Relaxed structures: HfC

One point defect at a time was put into strained HfC: C vacancy; Hf vacancy; O interstitial. The perfect cell has 32 atoms. Its lattice was held, and the atoms relaxed.

A neutral C vacancy in HfC (I4/mmm), under -0.8% of biaxial strain in the (001) plane, 32-atom cell, relaxed in PBE (Quantum ESPRESSO):
{"group": "I4/mmm", "cell": {"a": 9.22, "c": 9.342}, "sites": [["C", "2a", 0, 0, 0], ["C", "4c", 0, 0.5, 0], ["C", "8h", 0.2488, 0.2488, 0.5], ["C", "16n", 0, 0.249, 0.2511], ["Hf", "4d", 0, 0.5, 0.25], ["Hf", "4e", 0, 0, 0.2411], ["Hf", "8f", 0.25, 0.25, 0.25], ["Hf", "8i", 0, 0.2502, 0], ["Hf", "8j", 0, 0.2575, 0.5]]}

A neutral Hf vacancy in HfC (I4/mmm), under -0.8% of biaxial strain in the (001) plane, 32-atom cell, relaxed in PBE (Quantum ESPRESSO):
{"group": "I4/mmm", "cell": {"a": 9.22, "c": 9.342}, "sites": [["C", "4d", 0, 0.5, 0.25], ["C", "4e", 0, 0, 0.2608], ["C", "8f", 0.25, 0.25, 0.25], ["C", "8i", 0, 0.2592, 0], ["C", "8j", 0, 0.2502, 0.5], ["Hf", "2b", 0, 0, 0.5], ["Hf", "4c", 0, 0.5, 0], ["Hf", "8h", 0.2478, 0.2478, 0], ["Hf", "16n", 0, 0.2479, 0.2479]]}

A neutral O interstitial in HfC (I4/mmm), under -0.8% of biaxial strain in the (001) plane, 32-atom cell, relaxed in PBE (Quantum ESPRESSO):
33
Lattice="6.5195 0 -4.6709 0 6.5195 -4.6709 6.5195 0 4.6709" pbc="T T T"
Hf 4.905 4.887 -6.991
C 6.52 6.513 -7.008
C 8.02 4.887 -4.819
Hf 6.511 0.008 -4.657
C 4.914 1.633 -4.663
Hf 6.487 3.228 -4.681
Hf 3.264 3.268 -4.666
C 4.894 4.887 -4.675
Hf 3.264 6.506 -4.666
C 1.65 4.887 -4.643
O 9.097 4.887 -3.941
Hf 1.625 4.887 -2.384
C 3.285 0.054 -2.264
Hf 4.895 1.618 -2.35
Hf 8.162 1.642 -2.339
C 3.275 3.247 -2.341
C 9.805 3.201 -2.264
C 0 3.261 -2.337
C 6.532 3.259 -2.33
Hf 4.896 4.887 -2.325
C 6.532 6.515 -2.33
Hf 8.083 4.887 -2.182
Hf 9.825 0.098 -0.066
Hf 3.305 3.157 -0.066
Hf 6.487 0.026 -0.01
C 1.641 1.628 0.004
C 4.914 1.622 0.008
C 8.16 1.627 0.004
Hf 6.511 3.246 0.014
C 4.966 4.887 -0.035
C 3.275 0.008 2.33
Hf 4.895 1.636 2.321
Hf 8.162 1.613 2.332
